Relaxed structures: Ba2CaAl2As4

In Ba2CaAl2As4, one Al atom in 8 was replaced by Ge, Sn or Hg. All runs used one cell of 36 atoms, in which the atoms and the lattice relaxed.

Ba2CaAl2As4 (P-1), relaxed in r2SCAN:
{"group": "P-1", "cell": {"a": 4.146, "b": 7.81, "c": 8.272, "alpha": 109.07, "beta": 104.51, "gamma": 90.01}, "sites": [["Al", "2i", 0.3294, 0.0235, 0.6589], ["As", "2i", 0.2108, 0.1793, 0.4213], ["As", "2i", 0.4745, 0.2493, 0.949], ["Ba", "2i", 0.1232, 0.5452, 0.2464], ["Ca", "1a", 0, 0, 0]]}

Ba2CaAl2As4 (P-1), relaxed in PBEsol:
{"group": "P-1", "cell": {"a": 4.114, "b": 7.69, "c": 8.147, "alpha": 71.21, "beta": 75.38, "gamma": 89.99}, "sites": [["Al", "2i", 0.3303, 0.0228, 0.3394], ["As", "2i", 0.2102, 0.1842, 0.5793], ["As", "2i", 0.477, 0.2539, 0.0459], ["Ba", "2i", 0.1242, 0.5482, 0.7515], ["Ca", "1a", 0, 0, 0]]}

Ba2CaAl2As4 (started in P-1), relaxed in HSE06:
{"group": "C2/m", "cell": {"a": 16.033, "b": 4.14, "c": 7.801, "beta": 109.82}, "sites": [["Al", "4i", 0.1705, 0.5, 0.9765], ["As", "4i", 0.0254, 0.5, 0.7492], ["As", "4i", 0.2111, 0, 0.1799], ["Ba", "4i", 0.1232, 0, 0.546], ["Ca", "2a", 0, 0, 0]]}

Ge substituting for Al in Ba2CaAl2As4 (P-1), 1 in 8, relaxed in r2SCAN:
36
Lattice="5.3723 2.1008 7.3099 -7.9739 6.2972 0.0197 -2.6026 -8.3957 7.3266" pbc="T T T"
Al -2.78 2.042 0.167
As -1.043 2.079 1.825
Ba -3.149 -0.001 3.334
Ba -3.178 4.171 3.331
Ba 0.535 -0.008 4.014
Ba -7.448 2.13 4.006
As -1.588 -2.088 5.529
As -9.52 0.013 5.521
As -1.553 2.093 5.51
As -5.485 0.129 6.011
As 2.483 2.066 6.001
As -5.507 4.228 6.029
Al 0.162 -2.082 7.172
Al -7.79 0.058 7.178
Al 0.179 2.087 7.167
Ca -2.613 -4.216 7.327
Ca -2.611 0.031 7.346
Ca -2.6 4.198 7.322
Ge -5.331 -2.096 7.427
Al 2.588 0.003 7.48
Al -5.392 2.154 7.508
As 0.275 -4.17 8.648
As -7.643 -2.105 8.595
As 0.289 4.175 8.637
As 0.28 0.004 8.654
As 4.337 0.008 9.127
As -3.696 -2.097 9.203
As -3.661 2.113 9.17
Ba 2.215 -2.089 10.64
Ba -5.772 0.02 10.661
Ba -2.046 -4.251 11.316
Ba -2.01 0.04 11.39
As -4.133 -2.111 12.792
As -0.106 -2.222 13.309
Al -2.409 -2.156 14.468
Ca -5.186 -0.007 14.634

Ge substituting for Al in Ba2CaAl2As4 (P-1), 1 in 8, relaxed in PBEsol:
36
Lattice="5.3028 2.0874 7.2144 -7.8396 6.2568 -0.0035 -2.5377 -8.3418 7.2078" pbc="T T T"
Al -2.716 2.032 0.147
As -0.986 2.063 1.825
Ba -3.092 -0.004 3.249
Ba -3.133 4.133 3.252
Ba 0.546 -0.009 3.975
Ba -7.303 2.117 3.95
As -1.583 -2.073 5.414
As -9.377 0.02 5.377
As -1.545 2.074 5.39
As -5.354 0.118 5.871
As 2.476 2.055 5.882
As -5.379 4.197 5.887
Al 0.165 -2.07 7.072
Al -7.655 0.056 7.056
Al 0.179 2.073 7.067
Ca -2.55 -4.182 7.219
Ca -2.549 0.025 7.238
Ca -2.533 4.168 7.197
Ge -5.2 -2.083 7.282
Al 2.583 0.003 7.365
Al -5.262 2.137 7.373
As -7.502 -2.092 8.468
As 0.29 4.149 8.539
As 0.279 -4.141 8.552
As 0.286 0.004 8.558
As 4.332 0.008 9.025
As -3.605 -2.083 9.118
As -3.54 2.101 9.055
Ba 2.205 -2.071 10.461
Ba -5.663 0.029 10.464
Ba -1.967 -4.229 11.16
Ba -1.927 0.047 11.231
As -4.052 -2.098 12.535
As -0.046 -2.196 13.072
Al -2.343 -2.139 14.245
Ca -5.052 -0.005 14.388

Ge substituting for Al in Ba2CaAl2As4 (P-1), 1 in 8, relaxed in HSE06:
36
Lattice="5.3739 2.1012 7.2931 -7.9751 6.2987 0.0187 -2.6021 -8.3977 7.3089" pbc="T T T"
Al -2.776 2.041 0.166
As -1.041 2.076 1.832
Ba -3.148 -0.003 3.319
Ba -3.178 4.169 3.318
Ba 0.535 -0.009 4.011
Ba -7.448 2.13 4.006
As -1.592 -2.088 5.507
As -9.52 0.014 5.496
As -1.553 2.092 5.485
As -5.49 0.124 5.996
As 2.482 2.064 5.985
As -5.512 4.231 6.013
Al 0.179 2.085 7.149
Al 0.16 -2.081 7.155
Al -7.791 0.059 7.162
Ca -2.611 -4.218 7.315
Ca -2.611 0.032 7.331
Ca -2.598 4.199 7.303
Ge -5.343 -2.097 7.402
Al 2.595 0.002 7.464
Al -5.39 2.156 7.491
As 0.28 -4.168 8.629
As -7.637 -2.105 8.573
As 0.287 0.005 8.635
As 0.295 4.173 8.615
As 4.344 0.008 9.117
As -3.707 -2.098 9.19
As -3.66 2.116 9.159
Ba 2.219 -2.087 10.609
Ba -5.773 0.024 10.632
Ba -2.044 -4.255 11.299
Ba -2.012 0.041 11.363
As -4.128 -2.111 12.743
As -0.109 -2.215 13.279
Al -2.408 -2.158 14.431
Ca -5.183 -0.008 14.597

Sn substituting for Al in Ba2CaAl2As4 (P-1), 1 in 8, relaxed in r2SCAN:
36
Lattice="5.3997 2.1092 7.3279 -7.9939 6.3349 0.001 -2.593 -8.4474 7.3331" pbc="T T T"
Al -2.793 2.011 0.169
As -1.058 2.081 1.827
Ba -3.152 0.002 3.337
Ba -3.179 4.199 3.331
Ba 0.533 -0.015 4.03
Ba -7.486 2.162 3.983
As -9.527 0.005 5.509
As -1.542 2.105 5.524
As -1.603 -2.099 5.557
As -5.498 0.261 5.935
As 2.501 2.055 6.017
As -5.523 4.271 6.03
Al 0.165 -2.093 7.195
Al -7.791 0.068 7.161
Al 0.198 2.098 7.181
Ca -2.571 -4.275 7.349
Sn -5.255 -2.109 7.312
Ca -2.595 4.226 7.327
Ca -2.57 0.062 7.371
Al 2.603 0.002 7.498
Al -5.399 2.205 7.507
As -7.686 -2.118 8.591
As 0.293 -4.199 8.659
As 0.296 0.007 8.671
As 0.303 4.193 8.652
As 4.352 0.004 9.15
As -3.67 2.134 9.173
As -3.601 -2.111 9.287
Ba 2.231 -2.106 10.658
Ba -5.761 0.015 10.666
Ba -2.033 -4.31 11.324
Ba -1.991 0.037 11.395
As -4.113 -2.133 12.807
As -0.09 -2.373 13.265
Al -2.388 -2.194 14.479
Ca -5.165 -0.021 14.647

Sn substituting for Al in Ba2CaAl2As4 (P-1), 1 in 8, relaxed in PBEsol:
36
Lattice="5.3332 2.095 7.2315 -7.8621 6.2934 -0.0239 -2.5272 -8.3918 7.2121" pbc="T T T"
Al -2.732 2.003 0.152
As -1.003 2.063 1.827
Ba -3.094 -0.002 3.249
Ba -3.14 4.159 3.249
Ba -7.347 2.153 3.923
Ba 0.543 -0.018 3.989
As -1.605 -2.084 5.445
As -9.383 0.013 5.36
As -1.534 2.083 5.403
As -5.366 0.253 5.789
As 2.495 2.045 5.895
As -5.399 4.236 5.884
Al -7.653 0.062 7.034
Al 0.167 -2.082 7.095
Al 0.198 2.084 7.079
Ca -2.509 -4.246 7.238
Sn -5.108 -2.095 7.171
Ca -2.525 4.196 7.196
Ca -2.51 0.059 7.263
Al 2.6 0.002 7.379
Al -5.268 2.185 7.371
As -7.544 -2.105 8.459
As 0.299 -4.171 8.561
As 0.303 0.006 8.571
As 0.304 4.167 8.551
As 4.351 0.005 9.041
As -3.549 2.123 9.057
As -3.52 -2.098 9.219
Ba 2.224 -2.086 10.477
Ba -5.655 0.025 10.465
Ba -1.95 -4.295 11.164
Ba -1.9 0.049 11.235
As -4.022 -2.119 12.539
As -0.027 -2.347 13.023
Al -2.316 -2.171 14.252
Ca -5.029 -0.018 14.391

Sn substituting for Al in Ba2CaAl2As4 (P-1), 1 in 8, relaxed in HSE06:
36
Lattice="5.4025 2.1092 7.3119 -7.9952 6.3354 -0.0012 -2.5905 -8.4469 7.3141" pbc="T T T"
Al -2.789 2.011 0.168
As -1.057 2.079 1.834
Ba -3.152 -0.001 3.322
Ba -3.179 4.196 3.319
Ba 0.532 -0.017 4.027
Ba -7.486 2.163 3.98
As -1.606 -2.098 5.537
As -9.525 0.007 5.482
As -1.539 2.104 5.498
As -5.498 0.254 5.919
As 2.501 2.054 6.001
As -5.526 4.272 6.011
Al -7.79 0.068 7.143
Al 0.164 -2.091 7.178
Al 0.198 2.097 7.163
Ca -2.568 -4.277 7.334
Sn -5.262 -2.109 7.293
Ca -2.591 4.227 7.306
Ca -2.57 0.064 7.354
Al 2.61 0.001 7.481
Al -5.394 2.207 7.488
As 0.301 -4.196 8.639
As -7.679 -2.118 8.566
As 0.311 4.191 8.63
As 0.303 0.007 8.651
As 4.358 0.004 9.139
As -3.669 2.137 9.162
As -3.613 -2.111 9.274
Ba 2.236 -2.102 10.628
Ba -5.761 0.02 10.636
Ba -2.027 -4.31 11.305
Ba -1.99 0.041 11.366
As -4.101 -2.131 12.755
As -0.087 -2.363 13.233
Al -2.382 -2.193 14.442
Ca -5.159 -0.021 14.607

Hg substituting for Al in Ba2CaAl2As4 (P-1), 1 in 8, relaxed in r2SCAN:
36
Lattice="5.4323 2.0973 7.2554 -8.026 6.3072 -0.0126 -2.5967 -8.4184 7.2576" pbc="T T T"
Al -2.823 2.062 0.131
As -1.106 2.099 1.807
Ba -3.177 4.246 3.207
Ba -3.195 0.024 3.291
Ba 0.56 -0.017 3.967
Ba -7.478 2.114 3.952
As -9.572 -0.003 5.431
As -1.553 2.082 5.441
As -1.613 -2.104 5.473
As -5.521 0.161 5.863
As -5.532 4.236 5.945
As 2.521 2.048 5.953
Al 0.171 -2.106 7.105
Al -7.809 -0.018 7.08
Al 0.197 2.087 7.083
Ca -2.602 4.17 7.234
Ca -2.6 -8.383 7.259
Ca -2.605 -4.253 7.272
Ca -2.612 0.032 7.282
Hg -5.187 -2.107 7.374
Al 2.632 -0.007 7.429
Al -5.4 2.136 7.391
As 0.291 4.199 8.533
As 0.315 -4.211 8.553
As -7.845 -2.111 8.578
As 0.321 -0.002 8.568
As 4.409 -0.009 9.062
As -3.669 2.113 9.065
As -3.373 -2.106 9.24
Ba -5.738 -0.035 10.473
Ba 2.232 -2.133 10.55
Ba -1.997 -4.305 11.238
Ba -1.932 0.029 11.314
As -4.193 -2.118 12.681
As -0.119 -2.274 13.117
Al -2.397 -2.099 14.331

Hg substituting for Al in Ba2CaAl2As4 (P-1), 1 in 8, relaxed in PBEsol:
36
Lattice="5.3634 2.0872 7.1612 -7.8943 6.2686 -0.0325 -2.5295 -8.3588 7.1322" pbc="T T T"
Al -2.751 2.054 0.119
As -1.038 2.083 1.815
Ba -3.123 4.219 3.132
Ba -3.141 0.016 3.193
Ba 0.569 -0.011 3.942
Ba -7.324 2.115 3.902
As -1.593 -2.086 5.339
As -9.431 0.007 5.281
As -1.555 2.076 5.318
As -5.39 0.156 5.73
As 2.516 2.043 5.837
As -5.395 4.212 5.811
Al 0.171 -2.091 6.998
Al -7.674 -0.011 6.951
Al 0.194 2.079 6.979
Ca -2.532 -8.333 7.127
Ca -2.547 -4.207 7.146
Ca -2.535 4.16 7.12
Ca -2.554 0.022 7.156
Hg -5.109 -2.087 7.253
Al 2.631 -0.003 7.317
Al -5.264 2.124 7.263
As 0.299 4.176 8.437
As 0.321 -4.183 8.451
As -7.706 -2.092 8.455
As 0.32 0.001 8.462
As 4.396 -0.003 8.974
As -3.537 2.1 8.956
As -3.286 -2.088 9.108
Ba -5.626 -0.033 10.269
Ba 2.223 -2.11 10.362
Ba -1.921 -4.259 11.084
Ba -1.858 0.036 11.152
As -4.101 -2.093 12.43
As -0.049 -2.236 12.887
Al -2.325 -2.076 14.106

Hg substituting for Al in Ba2CaAl2As4 (P-1), 1 in 8, relaxed in HSE06:
36
Lattice="5.4389 2.0934 7.242 -8.035 6.2999 -0.0145 -2.5983 -8.4091 7.2449" pbc="T T T"
Al -2.823 2.06 0.128
As -1.109 2.095 1.813
Ba -3.188 4.235 3.195
Ba -3.197 0.023 3.277
Ba 0.561 -0.019 3.965
Ba -7.487 2.112 3.952
As -9.575 -0.004 5.412
As -1.551 2.077 5.42
As -1.607 -2.103 5.458
As -5.528 0.159 5.848
As 2.52 2.044 5.937
As -5.539 4.231 5.929
Al 0.175 -2.105 7.093
Al -7.814 -0.023 7.068
Al 0.198 2.084 7.069
Ca -2.6 -8.376 7.247
Ca -2.602 4.166 7.219
Ca -2.599 -4.25 7.265
Hg -5.202 -2.106 7.348
Ca -2.609 0.031 7.272
Al 2.636 -0.008 7.414
Al -5.401 2.134 7.375
As 0.323 -4.207 8.541
As 0.297 4.194 8.517
As -7.85 -2.111 8.565
As 0.327 -0.003 8.554
As 4.407 -0.011 9.056
As -3.674 2.113 9.056
As -3.409 -2.106 9.245
Ba -5.746 -0.029 10.447
Ba 2.238 -2.131 10.527
Ba -1.996 -4.305 11.22
Ba -1.935 0.029 11.294
As -4.184 -2.118 12.635
As -0.121 -2.271 13.09
Al -2.395 -2.097 14.301
